Relaxed structures: MnCo2Ni

A uniaxial stress strained MnCo2Ni along [010]. Positive strain is tensile. The atoms and the rest of the lattice relaxed, so that the only stress is the imposed one.

MnCo2Ni (Pmma), +1% uniaxial strain along [010], spin-polarized, relaxed in PBE (VASP):
{"group": "Pmma", "cell": {"a": 4.964, "b": 3.574, "c": 4.988}, "sites": [["Co", "2d", 0, 0.5, 0.5], ["Co", "2e", 0.25, 0, 0.749], ["Mn", "2e", 0.25, 0, 0.2553], ["Ni", "2b", 0, 0.5, 0]]}

MnCo2Ni (Pmma), +2% uniaxial strain along [010], spin-polarized, relaxed in PBE (VASP):
{"group": "Pmma", "cell": {"a": 4.95, "b": 3.61, "c": 4.976}, "sites": [["Co", "2d", 0, 0.5, 0.5], ["Co", "2e", 0.25, 0, 0.7492], ["Mn", "2e", 0.25, 0, 0.2549], ["Ni", "2b", 0, 0.5, 0]]}

MnCo2Ni (Pmma), +2% uniaxial strain along [010], other dimensions held, spin-polarized, relaxed in PBE (VASP):
{"group": "Pmma", "cell": {"a": 4.979, "b": 3.61, "c": 4.998}, "sites": [["Co", "2d", 0, 0.5, 0.5], ["Co", "2e", 0.25, 0, 0.7486], ["Mn", "2e", 0.25, 0, 0.2535], ["Ni", "2b", 0, 0.5, 0]]}
